Crystal record: Hf2CTe (R3m)

This crystal was built from Hf2CSe (R3m) by replacing Se by Te.

Our DFT code relaxed the cell in r2SCAN, with our DFT code's soft PAW datasets, plane waves to 500 eV, Gaussian smearing of 0.1 eV. That geometry also served for RPA@r2SCAN (VASP). A copy was also relaxed with PBEsol (our DFT code) and the machine-learned potential MACE-MPA-0.

Computing times, on virtual CPUs of a shared AMD EPYC server
Method | k-points | One run
r2SCAN (our DFT code) | 12×12×12 | 80 s on 1 CPU
r2SCAN (VASP) | 12×12×12 | not given
PBEsol (our DFT code) | 12×12×12 | 49 s on 1 CPU
r2SCAN+SOC (our DFT code) | 12×12×12 | 2.3 min on 4 CPUs
MVS (VASP) | 12×12×12 | not given
HSE06 (our DFT code) | 11×11×11 | 46 s on 12 CPUs
HSE03 (our DFT code) | 11×11×11 | 46 s on 12 CPUs
RPA@r2SCAN (VASP) | n/a | not given
MACE-MPA-0 | n/a | under 1 s on 1 CPU
One run is the wall time to compute the 4-atom cell from scratch, at fixed geometry with those k-points, plus any analysis of its bands, orbitals and charges, which differs between methods. The RPA's time for a cell covers about twenty starts of its program, on the primitive cell and several k-meshes, which count as one run.

The formation energy's elemental references include diamond-cubic C. The RPA's numerical error is about 5 meV per atom in a crystal with a clear gap and 15 in one without, or at times three times that, so it doesn't resolve smaller differences. The density of states is a broadened average over interpolated bands, and can be 20% or more from the value at the Fermi level itself.

Trigonal, R3m (No. 160, hexagonal axes), with a = 3.504 Å, c = 19.784 Å
C 3a (0, 0, 0.5993)
Te 3a (0, 0, 0.7687)
Hf 3a (0, 0, 0.9952), 3a (0, 0, 0.2110)

Property | Method and value
Formation energy (eV/atom) | r2SCAN gives −0.952, PBEsol gives −0.908, RPA@r2SCAN gives −0.913, MACE-MPA-0 gives −0.875
Volume per atom (Å³) | r2SCAN gives 17.53, PBEsol gives 17.05, MACE-MPA-0 gives 17.31
Bulk modulus (GPa) | MACE-MPA-0 gives 155
Density of states within 0.4 eV of E_F (states/eV per atom) | r2SCAN gives 0.17, PBEsol gives 0.17

It has no band gap in r2SCAN, and the states at the Fermi level are mainly Hf d. It has none in HSE06 or HSE03 either.

At 0 K, MACE-MPA-0 finds no imaginary vibration in a supercell of 16 atoms.